Relaxed structures: Cd2HgSe2Te

In Cd2HgSe2Te, a fraction x of the Te atoms was replaced by S. Every composition used one cell of 12 atoms with 2 of these sites, and the atoms and the lattice relaxed.

Cd2HgSe2Te (Cm), relaxed in r2SCANh+SOC (our DFT code):
{"group": "Cm", "cell": {"a": 16.389, "b": 4.434, "c": 10.537, "beta": 105.49}, "sites": [["Cd", "2a", 0.0454, 0, 0.6082], ["Cd", "2a", 0.2325, 0.5, 0.9525], ["Cd", "2a", 0.3907, 0, 0.2752], ["Cd", "2a", 0.4398, 0, 0.8799], ["Hg", "2a", 0.1113, 0, 0.2383], ["Hg", "2a", 0.2784, 0.5, 0.5452], ["Se", "2a", 0.268, 0, 0.4006], ["Se", "2a", 0.3241, 0, 0.0161], ["Se", "2a", 0.4258, 0.5, 0.7348], ["Se", "2a", 0.4819, 0.5, 0.3487], ["Te", "2a", 0.0978, 0.5, 0.0726], ["Te", "2a", 0.1525, 0.5, 0.6796]]}

Cd2HgSe2Te (Cm), relaxed in vdW-DF-C09 (SIESTA):
{"group": "Cm", "cell": {"a": 16.221, "b": 4.43, "c": 10.376, "beta": 105.18}, "sites": [["Cd", "2a", 0.0478, 0, 0.6121], ["Cd", "2a", 0.231, 0.5, 0.9479], ["Cd", "2a", 0.3885, 0, 0.2731], ["Cd", "2a", 0.4411, 0, 0.8827], ["Hg", "2a", 0.1079, 0, 0.2403], ["Hg", "2a", 0.2863, 0.5, 0.543], ["Se", "2a", 0.2661, 0, 0.3997], ["Se", "2a", 0.3215, 0, 0.0136], ["Se", "2a", 0.4278, 0.5, 0.7398], ["Se", "2a", 0.4781, 0.5, 0.351], ["Te", "2a", 0.0982, 0.5, 0.0751], ["Te", "2a", 0.1541, 0.5, 0.6733]]}

Cd4Hg2Se4TeS (Cm), relaxed in r2SCAN (our DFT code):
{"group": "Cm", "cell": {"a": 16.129, "b": 4.376, "c": 10.395, "beta": 105.59}, "sites": [["Cd", "2a", 0.0631, 0, 0.6189], ["Cd", "2a", 0.2289, 0.5, 0.9271], ["Cd", "2a", 0.3851, 0, 0.2782], ["Cd", "2a", 0.4413, 0, 0.8805], ["Hg", "2a", 0.1043, 0, 0.2344], ["Hg", "2a", 0.276, 0.5, 0.5577], ["S", "2a", 0.152, 0.5, 0.6774], ["Se", "2a", 0.2621, 0, 0.4076], ["Se", "2a", 0.3213, 0, 0.0113], ["Se", "2a", 0.432, 0.5, 0.733], ["Se", "2a", 0.4806, 0.5, 0.3578], ["Te", "2a", 0.1015, 0.5, 0.0678]]}

Cd4Hg2Se4TeS (Cm), relaxed in PBEsol (our DFT code):
{"group": "Cm", "cell": {"a": 16.001, "b": 4.332, "c": 10.312, "beta": 105.56}, "sites": [["Cd", "2a", 0.0628, 0, 0.619], ["Cd", "2a", 0.2281, 0.5, 0.9269], ["Cd", "2a", 0.3858, 0, 0.2779], ["Cd", "2a", 0.4407, 0, 0.8806], ["Hg", "2a", 0.106, 0, 0.2354], ["Hg", "2a", 0.2754, 0.5, 0.5585], ["S", "2a", 0.152, 0.5, 0.6772], ["Se", "2a", 0.2628, 0, 0.4076], ["Se", "2a", 0.3208, 0, 0.0114], ["Se", "2a", 0.4317, 0.5, 0.7327], ["Se", "2a", 0.4814, 0.5, 0.3575], ["Te", "2a", 0.1008, 0.5, 0.0671]]}

Cd4Hg2Se4TeS (Cm), relaxed in r2SCANh+SOC (our DFT code):
{"group": "Cm", "cell": {"a": 16.074, "b": 4.359, "c": 10.362, "beta": 105.54}, "sites": [["Cd", "2a", 0.0629, 0, 0.6181], ["Cd", "2a", 0.2285, 0.5, 0.9278], ["Cd", "2a", 0.3858, 0, 0.2787], ["Cd", "2a", 0.4406, 0, 0.8799], ["Hg", "2a", 0.1058, 0, 0.2346], ["Hg", "2a", 0.2753, 0.5, 0.5577], ["S", "2a", 0.1523, 0.5, 0.6775], ["Se", "2a", 0.2623, 0, 0.4084], ["Se", "2a", 0.3211, 0, 0.0118], ["Se", "2a", 0.4312, 0.5, 0.7318], ["Se", "2a", 0.4816, 0.5, 0.3569], ["Te", "2a", 0.1008, 0.5, 0.0684]]}

Cd2HgSe2S (Cm), relaxed in PBEsol (our DFT code):
{"group": "Cm", "cell": {"a": 15.712, "b": 4.256, "c": 10.117, "beta": 105.39}, "sites": [["Cd", "2a", 0.062, 0, 0.613], ["Cd", "2a", 0.2171, 0.5, 0.9399], ["Cd", "2a", 0.3887, 0, 0.2798], ["Cd", "2a", 0.4469, 0, 0.8944], ["Hg", "2a", 0.1105, 0, 0.2092], ["Hg", "2a", 0.2752, 0.5, 0.5638], ["S", "2a", 0.0969, 0.5, 0.0653], ["S", "2a", 0.1509, 0.5, 0.6832], ["Se", "2a", 0.2613, 0, 0.4038], ["Se", "2a", 0.3167, 0, 0.0132], ["Se", "2a", 0.4339, 0.5, 0.7386], ["Se", "2a", 0.4882, 0.5, 0.3474]]}

Cd2HgSe2S (Cm), relaxed in r2SCANh+SOC (our DFT code):
{"group": "Cm", "cell": {"a": 15.798, "b": 4.277, "c": 10.166, "beta": 105.35}, "sites": [["Cd", "2a", 0.0622, 0, 0.6123], ["Cd", "2a", 0.2171, 0.5, 0.9405], ["Cd", "2a", 0.3884, 0, 0.2798], ["Cd", "2a", 0.4468, 0, 0.894], ["Hg", "2a", 0.1105, 0, 0.2103], ["Hg", "2a", 0.2754, 0.5, 0.5636], ["S", "2a", 0.0968, 0.5, 0.0665], ["S", "2a", 0.1515, 0.5, 0.6831], ["Se", "2a", 0.261, 0, 0.4041], ["Se", "2a", 0.3167, 0, 0.0131], ["Se", "2a", 0.4337, 0.5, 0.7376], ["Se", "2a", 0.488, 0.5, 0.3469]]}

Cd2HgSe2S (Cm), relaxed in vdW-DF-C09 (SIESTA):
{"group": "Cm", "cell": {"a": 15.58, "b": 4.274, "c": 10.069, "beta": 105.07}, "sites": [["Cd", "2a", 0.0632, 0, 0.6129], ["Cd", "2a", 0.2151, 0.5, 0.9365], ["Cd", "2a", 0.3893, 0, 0.2825], ["Cd", "2a", 0.4455, 0, 0.896], ["Hg", "2a", 0.1114, 0, 0.2048], ["Hg", "2a", 0.2786, 0.5, 0.5635], ["S", "2a", 0.0959, 0.5, 0.0664], ["S", "2a", 0.151, 0.5, 0.6805], ["Se", "2a", 0.26, 0, 0.4052], ["Se", "2a", 0.3141, 0, 0.0149], ["Se", "2a", 0.4354, 0.5, 0.7419], ["Se", "2a", 0.4887, 0.5, 0.3466]]}
